Relaxed structures: LaYAgAl

In LaYAgAl, one Al atom in 8 was replaced by In or Pb. All runs used one cell of 32 atoms, in which the atoms and the lattice relaxed.

LaYAgAl (P4mm), relaxed in r2SCAN+SOC:
{"group": "P4mm", "cell": {"a": 3.624, "c": 7.791}, "sites": [["Ag", "1b", 0.5, 0.5, 0.291], ["Al", "1b", 0.5, 0.5, 0.7387], ["La", "1a", 0, 0, 0.0011], ["Y", "1a", 0, 0, 0.5052]]}

In substituting for Al in LaYAgAl (P4mm), 1 in 8, relaxed in r2SCAN:
{"group": "I4mm", "cell": {"a": 10.279, "c": 15.63}, "sites": [["Ag", "2a", 0, 0, 0.3556], ["Ag", "2a", 0, 0, 0.856], ["Ag", "4b", 0, 0.5, 0.3533], ["Ag", "8c", 0.2494, 0.2494, 0.8542], ["Al", "2a", 0, 0, 0.6303], ["Al", "4b", 0, 0.5, 0.1311], ["Al", "8c", 0.2492, 0.2492, 0.1306], ["In", "2a", 0, 0, 0.1301], ["La", "8d", 0, 0.2495, 0.5003], ["La", "8d", 0, 0.2557, 0.9973], ["Y", "8d", 0, 0.249, 0.7468], ["Y", "8d", 0, 0.2529, 0.2496]]}

In substituting for Al in LaYAgAl (P4mm), 1 in 8, relaxed in PBEsol:
{"group": "I4mm", "cell": {"a": 10.12, "c": 15.461}, "sites": [["Ag", "2a", 0, 0, 0.3567], ["Ag", "2a", 0, 0, 0.8575], ["Ag", "4b", 0, 0.5, 0.3531], ["Ag", "8c", 0.2494, 0.2494, 0.8549], ["Al", "2a", 0, 0, 0.6295], ["Al", "4b", 0, 0.5, 0.1311], ["Al", "8c", 0.2493, 0.2493, 0.1302], ["In", "2a", 0, 0, 0.1296], ["La", "8d", 0, 0.2503, 0.4998], ["La", "8d", 0, 0.2561, 0.997], ["Y", "8d", 0, 0.2487, 0.7469], ["Y", "8d", 0, 0.2525, 0.2497]]}

In substituting for Al in LaYAgAl (P4mm), 1 in 8, relaxed in r2SCAN+SOC:
{"group": "I4mm", "cell": {"a": 10.284, "c": 15.604}, "sites": [["Ag", "2a", 0, 0, 0.3557], ["Ag", "2a", 0, 0, 0.8561], ["Ag", "4b", 0, 0.5, 0.3535], ["Ag", "8c", 0.2494, 0.2494, 0.8544], ["Al", "2a", 0, 0, 0.6303], ["Al", "4b", 0, 0.5, 0.1311], ["Al", "8c", 0.2492, 0.2492, 0.1306], ["In", "2a", 0, 0, 0.1301], ["La", "8d", 0, 0.2495, 0.5001], ["La", "8d", 0, 0.2558, 0.9971], ["Y", "8d", 0, 0.249, 0.7468], ["Y", "8d", 0, 0.2529, 0.2496]]}

Pb substituting for Al in LaYAgAl (P4mm), 1 in 8, relaxed in r2SCAN:
{"group": "I4mm", "cell": {"a": 10.295, "c": 15.627}, "sites": [["Ag", "2a", 0, 0, 0.3603], ["Ag", "2a", 0, 0, 0.8559], ["Ag", "4b", 0, 0.5, 0.3515], ["Ag", "8c", 0.2499, 0.2499, 0.8538], ["Al", "2a", 0, 0, 0.63], ["Al", "4b", 0, 0.5, 0.1317], ["Al", "8c", 0.2479, 0.2479, 0.6305], ["La", "8d", 0, 0.2509, 0.5], ["La", "8d", 0, 0.2584, 0.9973], ["Pb", "2a", 0, 0, 0.1286], ["Y", "8d", 0, 0.2487, 0.7474], ["Y", "8d", 0, 0.2536, 0.2497]]}

Pb substituting for Al in LaYAgAl (P4mm), 1 in 8, relaxed in PBEsol:
{"group": "I4mm", "cell": {"a": 10.121, "c": 15.505}, "sites": [["Ag", "2a", 0, 0, 0.3609], ["Ag", "2a", 0, 0, 0.8573], ["Ag", "4b", 0, 0.5, 0.3519], ["Ag", "8c", 0.2496, 0.2496, 0.8548], ["Al", "2a", 0, 0, 0.6292], ["Al", "4b", 0, 0.5, 0.1314], ["Al", "8c", 0.2486, 0.2486, 0.63], ["La", "8d", 0, 0.2513, 0.4997], ["La", "8d", 0, 0.2586, 0.9967], ["Pb", "2a", 0, 0, 0.1278], ["Y", "8d", 0, 0.2485, 0.7472], ["Y", "8d", 0, 0.2532, 0.2502]]}

Pb substituting for Al in LaYAgAl (P4mm), 1 in 8, relaxed in r2SCAN+SOC:
{"group": "I4mm", "cell": {"a": 10.3, "c": 15.602}, "sites": [["Ag", "2a", 0, 0, 0.3606], ["Ag", "2a", 0, 0, 0.8557], ["Ag", "4b", 0, 0.5, 0.352], ["Ag", "8c", 0.2499, 0.2499, 0.3539], ["Al", "2a", 0, 0, 0.6301], ["Al", "4b", 0, 0.5, 0.1316], ["Al", "8c", 0.2474, 0.2474, 0.6305], ["La", "8d", 0, 0.2509, 0.4996], ["La", "8d", 0, 0.2579, 0.9973], ["Pb", "2a", 0, 0, 0.1288], ["Y", "8d", 0, 0.2488, 0.7477], ["Y", "8d", 0, 0.2534, 0.2495]]}
